Computed properties of IrPd5 (C2/m)

This crystal was built from IrNi5 (C2/m) by replacing Ni by Pd.

Method
We optimised the atoms and lattice with plane-wave PBEsol in Quantum ESPRESSO, keeping the symmetry. For comparison we relaxed it with the machine-learned potential PET-OMat-S and r2SCAN (VASP).

Computing times, on virtual CPUs of a shared Intel Xeon server
Method | k-points | One run
PBEsol (Quantum ESPRESSO) | 12×12×8 | 2.2 min on 16 CPUs
r2SCAN-L (VASP) | 12×12×8 | not given
r2SCAN (VASP) | 12×12×8 | not given
PET-OMat-S | n/a | under 1 s on 1 CPU
One run is the wall time to compute the 6-atom cell from scratch, at fixed geometry with those k-points, plus any analysis of its bands, orbitals and charges, which differs between methods.

The density of states is a broadened average over interpolated bands, and can be 20% or more from the value at the Fermi level itself.

Structure
Monoclinic, C2/m (No. 12), with a = 8.614 Å, b = 3.873 Å, c = 5.472 Å, β = 108.1°
Pd 2a (0, 0, 0), 4i (0.337, 0, 0.171), 4i (0.332, 0, 0.663)
Ir 2c (0, 0, 1/2)

Properties
Formation energy (eV/atom): PBEsol gives 0.085, PET-OMat-S gives 0.064, r2SCAN gives 0.089
Volume per atom (Å³): PBEsol gives 14.46, PET-OMat-S gives 15.09, r2SCAN gives 14.80
Bulk modulus (GPa): PET-OMat-S gives 173
Density of states at E_F (states/eV per atom): PBEsol gives 1.73, r2SCAN gives 1.63

It has no band gap in PBEsol, and the states at the Fermi level are mainly Pd d and Ir d.

Stability
At 0 K, PET-OMat-S finds no imaginary vibration in a supercell of 48 atoms. In PBEsol it is unstable against its elements.